Relaxed structures: Ba2AgAuBi2

In Ba2AgAuBi2, one Au atom in 4 was replaced by Mg or Pb. All runs used one cell of 24 atoms, in which the atoms and the lattice relaxed.

Ba2AgAuBi2 (P-6m2), relaxed in r2SCAN (VASP):
{"group": "P-6m2", "cell": {"a": 4.952, "c": 9.376}, "sites": [["Ag", "1e", "2/3", "1/3", 0], ["Au", "1d", "1/3", "2/3", 0.5], ["Ba", "2g", 0, 0, 0.2519], ["Bi", "1c", "1/3", "2/3", 0], ["Bi", "1f", "2/3", "1/3", 0.5]]}

Mg substituting for Au in Ba2AgAuBi2 (P-6m2), 1 in 4, relaxed in LDA (VASP):
{"group": "P3m1", "cell": {"a": 9.79, "c": 8.852}, "sites": [["Ag", "1b", "1/3", "2/3", 0.9803], ["Ag", "3d", 0.3354, 0.1677, 0.0062], ["Au", "3d", 0.1664, 0.3327, 0.4989], ["Ba", "1a", 0, 0, 0.2563], ["Ba", "1a", 0, 0, 0.7426], ["Ba", "3d", 0.0301, 0.515, 0.2469], ["Ba", "3d", 0.5021, 0.0043, 0.7553], ["Bi", "1b", "1/3", "2/3", 0.5274], ["Bi", "1c", "2/3", "1/3", 0.0497], ["Bi", "3d", 0.1648, 0.3295, 0.994], ["Bi", "3d", 0.3393, 0.1696, 0.5038], ["Mg", "1c", "2/3", "1/3", 0.4214]]}

Pb substituting for Au in Ba2AgAuBi2 (P-6m2), 1 in 4, relaxed in LDA (VASP) (doubtful):
{"group": "P-6m2", "cell": {"a": 9.792, "c": 9.078}, "sites": [["Ag", "1c", "1/3", "2/3", 0], ["Ag", "3j", 0.3341, 0.167, 0], ["Au", "3k", 0.1695, 0.3389, 0.5], ["Ba", "2g", 0, 0, 0.2399], ["Ba", "6n", 0.0014, 0.5007, 0.2478], ["Bi", "1d", "1/3", "2/3", 0.5], ["Bi", "1e", "2/3", "1/3", 0], ["Bi", "3j", 0.1672, 0.3344, 0], ["Bi", "3k", 0.3116, 0.1558, 0.5], ["Pb", "1f", "2/3", "1/3", 0.5]]}

Pb substituting for Au in Ba2AgAuBi2 (P-6m2), 1 in 4, relaxed in r2SCAN (VASP):
{"group": "P-6m2", "cell": {"a": 9.991, "c": 9.469}, "sites": [["Ag", "1c", "1/3", "2/3", 0], ["Ag", "3j", 0.3341, 0.167, 0], ["Au", "3k", 0.1697, 0.3394, 0.5], ["Ba", "2g", 0, 0, 0.241], ["Ba", "6n", 0.0003, 0.5002, 0.2484], ["Bi", "1d", "1/3", "2/3", 0.5], ["Bi", "1e", "2/3", "1/3", 0], ["Bi", "3j", 0.1672, 0.3344, 0], ["Bi", "3k", 0.3102, 0.1551, 0.5], ["Pb", "1f", "2/3", "1/3", 0.5]]}
